Relaxed structures: Hf3Nb2O10

In Hf3Nb2O10, every O atom was replaced by S or Se. Each began in the structure of Hf3Nb2O10, and the atoms and the lattice relaxed within its symmetry.

Hf3Nb2O10 (I4/mmm), relaxed in SCAN (VASP):
{"group": "I4/mmm", "cell": {"a": 3.555, "c": 24.983}, "sites": [["Hf", "2a", 0, 0, 0], ["Hf", "4e", 0, 0, 0.1999], ["Nb", "4e", 0, 0, 0.4002], ["O", "4d", 0, 0.5, 0.25], ["O", "8g", 0, 0.5, 0.05], ["O", "8g", 0, 0.5, 0.1498]]}

Hf3Nb2S10 (I4/mmm), unstable to distortion according to a learned potential, relaxed in PBEsol (VASP):
{"group": "I4/mmm", "cell": {"a": 4.3, "c": 30.282}, "sites": [["Hf", "2a", 0, 0, 0], ["Hf", "4e", 0, 0, 0.1991], ["Nb", "4e", 0, 0, 0.4012], ["S", "4d", 0, 0.5, 0.25], ["S", "8g", 0, 0.5, 0.0509], ["S", "8g", 0, 0.5, 0.148]]}

Hf3Nb2S10 (I4/mmm), unstable to distortion according to a learned potential, relaxed in SCAN (VASP):
{"group": "I4/mmm", "cell": {"a": 4.335, "c": 30.644}, "sites": [["Hf", "2a", 0, 0, 0], ["Hf", "4e", 0, 0, 0.1996], ["Nb", "4e", 0, 0, 0.4007], ["S", "4d", 0, 0.5, 0.25], ["S", "8g", 0, 0.5, 0.0505], ["S", "8g", 0, 0.5, 0.1489]]}

Hf3Nb2Se10 (I4/mmm), unstable to distortion according to a learned potential, relaxed in PBEsol (VASP):
{"group": "I4/mmm", "cell": {"a": 4.536, "c": 31.828}, "sites": [["Hf", "2a", 0, 0, 0], ["Hf", "4e", 0, 0, 0.1992], ["Nb", "4e", 0, 0, 0.4012], ["Se", "4d", 0, 0.5, 0.25], ["Se", "8g", 0, 0.5, 0.0509], ["Se", "8g", 0, 0.5, 0.1481]]}

Hf3Nb2Se10 (I4/mmm), unstable to distortion according to a learned potential, relaxed in SCAN (VASP):
{"group": "I4/mmm", "cell": {"a": 4.565, "c": 32.177}, "sites": [["Hf", "2a", 0, 0, 0], ["Hf", "4e", 0, 0, 0.1992], ["Nb", "4e", 0, 0, 0.4011], ["Se", "4d", 0, 0.5, 0.25], ["Se", "8g", 0, 0.5, 0.0505], ["Se", "8g", 0, 0.5, 0.1488]]}
